Relaxed structures: Ba4GeP

In Ba4GeP, one Ge atom in 4 was replaced by Si, Ga or Sb. All runs used one cell of 24 atoms, in which the atoms and the lattice relaxed.

Ba4GeP (Fddd), relaxed in PBEsol:
{"group": "Fddd", "origin": 2, "cell": {"a": 10.888, "b": 10.922, "c": 15.428}, "sites": [["Ba", "32h", 0.1219, 0.372, 0.2498], ["Ge", "8b", 0.125, 0.125, 0.625], ["P", "8a", 0.125, 0.125, 0.125]]}

Ba4GeP (Fddd), relaxed in r2SCAN:
{"group": "Fddd", "origin": 2, "cell": {"a": 11.093, "b": 11.109, "c": 15.71}, "sites": [["Ba", "32h", 0.1228, 0.3726, 0.7499], ["Ge", "8a", 0.125, 0.125, 0.125], ["P", "8b", 0.125, 0.125, 0.625]]}

Si substituting for Ge in Ba4GeP (Fddd), 1 in 4, relaxed in PBEsol:
{"group": "C222", "cell": {"a": 10.907, "b": 15.417, "c": 10.889}, "sites": [["Ba", "8l", 0.003, 0.1247, 0.7523], ["Ba", "8l", 0.0031, 0.3748, 0.7465], ["Ba", "8l", 0.2469, 0.1249, 0.9969], ["Ba", "8l", 0.2479, 0.3755, 0.503], ["Ge", "2b", 0, 0.5, 0], ["Ge", "4k", 0.25, 0.25, 0.2502], ["P", "2a", 0, 0, 0], ["P", "2c", 0, 0.5, 0.5], ["P", "4k", 0.25, 0.25, 0.7498], ["Si", "2d", 0, 0, 0.5]]}

Si substituting for Ge in Ba4GeP (Fddd), 1 in 4, relaxed in r2SCAN:
{"group": "C222", "cell": {"a": 11.097, "b": 15.703, "c": 11.096}, "sites": [["Ba", "8l", 0.002, 0.1246, 0.752], ["Ba", "8l", 0.0021, 0.3751, 0.7472], ["Ba", "8l", 0.2479, 0.125, 0.9974], ["Ba", "8l", 0.2486, 0.3751, 0.5024], ["Ge", "2b", 0, 0.5, 0], ["Ge", "4k", 0.25, 0.25, 0.2498], ["P", "2a", 0, 0, 0], ["P", "2c", 0, 0.5, 0.5], ["P", "4k", 0.25, 0.25, 0.7501], ["Si", "2d", 0, 0, 0.5]]}

Ga substituting for Ge in Ba4GeP (Fddd), 1 in 4, relaxed in PBEsol:
{"group": "C222", "cell": {"a": 10.924, "b": 15.443, "c": 10.914}, "sites": [["Ba", "8l", 0.003, 0.1258, 0.7546], ["Ba", "8l", 0.0031, 0.3746, 0.7468], ["Ba", "8l", 0.2456, 0.3735, 0.5025], ["Ba", "8l", 0.2465, 0.1248, 0.9967], ["Ga", "2d", 0, 0, 0.5], ["Ge", "2b", 0, 0.5, 0], ["Ge", "4k", 0.25, 0.25, 0.2478], ["P", "2a", 0, 0, 0], ["P", "2c", 0, 0.5, 0.5], ["P", "4k", 0.25, 0.25, 0.7519]]}

Ga substituting for Ge in Ba4GeP (Fddd), 1 in 4, relaxed in r2SCAN:
{"group": "C222", "cell": {"a": 11.11, "b": 15.746, "c": 11.127}, "sites": [["Ba", "8l", 0.0017, 0.1256, 0.7541], ["Ba", "8l", 0.0021, 0.3748, 0.747], ["Ba", "8l", 0.2473, 0.3733, 0.5015], ["Ba", "8l", 0.2476, 0.1249, 0.9968], ["Ga", "2d", 0, 0, 0.5], ["Ge", "2b", 0, 0.5, 0], ["Ge", "4k", 0.25, 0.25, 0.2467], ["P", "2a", 0, 0, 0], ["P", "2c", 0, 0.5, 0.5], ["P", "4k", 0.25, 0.25, 0.752]]}

Sb substituting for Ge in Ba4GeP (Fddd), 1 in 4, relaxed in PBEsol:
{"group": "C222", "cell": {"a": 10.956, "b": 15.487, "c": 10.927}, "sites": [["Ba", "8l", 0.0024, 0.3755, 0.7487], ["Ba", "8l", 0.0033, 0.1296, 0.7613], ["Ba", "8l", 0.2384, 0.371, 0.5035], ["Ba", "8l", 0.2485, 0.1243, 0.9973], ["Ge", "2b", 0, 0.5, 0], ["Ge", "4k", 0.25, 0.25, 0.2495], ["P", "2a", 0, 0, 0], ["P", "2c", 0, 0.5, 0.5], ["P", "4k", 0.25, 0.25, 0.7511], ["Sb", "2d", 0, 0, 0.5]]}

Sb substituting for Ge in Ba4GeP (Fddd), 1 in 4, relaxed in r2SCAN:
{"group": "C222", "cell": {"a": 11.146, "b": 15.764, "c": 11.128}, "sites": [["Ba", "8l", 0.0018, 0.3757, 0.7496], ["Ba", "8l", 0.0027, 0.1292, 0.7603], ["Ba", "8l", 0.2395, 0.3714, 0.503], ["Ba", "8l", 0.2497, 0.1246, 0.998], ["Ge", "2b", 0, 0.5, 0], ["Ge", "4k", 0.25, 0.25, 0.25], ["P", "2a", 0, 0, 0], ["P", "2c", 0, 0.5, 0.5], ["P", "4k", 0.25, 0.25, 0.7508], ["Sb", "2d", 0, 0, 0.5]]}
